Computed properties of Ta5MoPt2 (P-4m2)

This crystal was built from Mo3Pt (Pm-3n) by replacing 83.3% of the Mo by Ta in an ordered pattern.

How was it computed?
The geometry is from PBEsol (420 eV cutoff) under symmetry constraints. Values from the machine-learned potential PET-MAD-S 1.6 follow a separate relaxation.

Computing times, on virtual CPUs of a shared AMD EPYC server
Method | k-points | One run
PBEsol | 8×8×8 | 2.1 min on 1 CPU
r2SCAN | 8×8×8 | 94 s on 1 CPU
PET-MAD-S 1.6 | n/a | under 1 s on 1 CPU
One run is the wall time to compute the 8-atom cell from scratch, at fixed geometry with those k-points, plus any analysis of its bands, orbitals and charges, which differs between methods.

The density of states is a broadened average over interpolated bands, and can be 20% or more from the value at the Fermi level itself.

Where are the atoms?
The crystal is tetragonal (P-4m2). Its primitive cell in extended XYZ format, in Å:
8
Lattice="5.12 0 0 0 5.12 0 0 0 5.0802" pbc="T T T"
Ta 1.28 0 2.496
Ta 3.84 0 2.496
Ta 2.56 3.84 0.044
Ta 2.56 1.28 0.044
Ta 0 2.56 3.81
Mo 0 2.56 1.27
Pt 0 0 5.007
Pt 2.56 2.56 2.613

What is known of its stability?
At 0 K, PBEsol finds no imaginary vibration at the zone centre. Its PBEsol energy of mixing from Mo3Pt and Ta3Pt in the Pm-3n structure is −13 meV/atom.

What does the calculation predict?
Property | PBEsol | PET-MAD-S 1.6
Formation energy (eV/atom) | −0.387 | −0.351
Volume per atom (Å³) | 16.65 | 16.79
Bulk modulus (GPa) | 249 | 195
Density of states within 0.4 eV of E_F (states/eV per atom) | 0.98 | n/a
Shear modulus (GPa) | 104 | 57
Debye temperature from elasticity (K) | 319 | 239

It has no band gap in PBEsol, and the states at the Fermi level are mainly Ta d.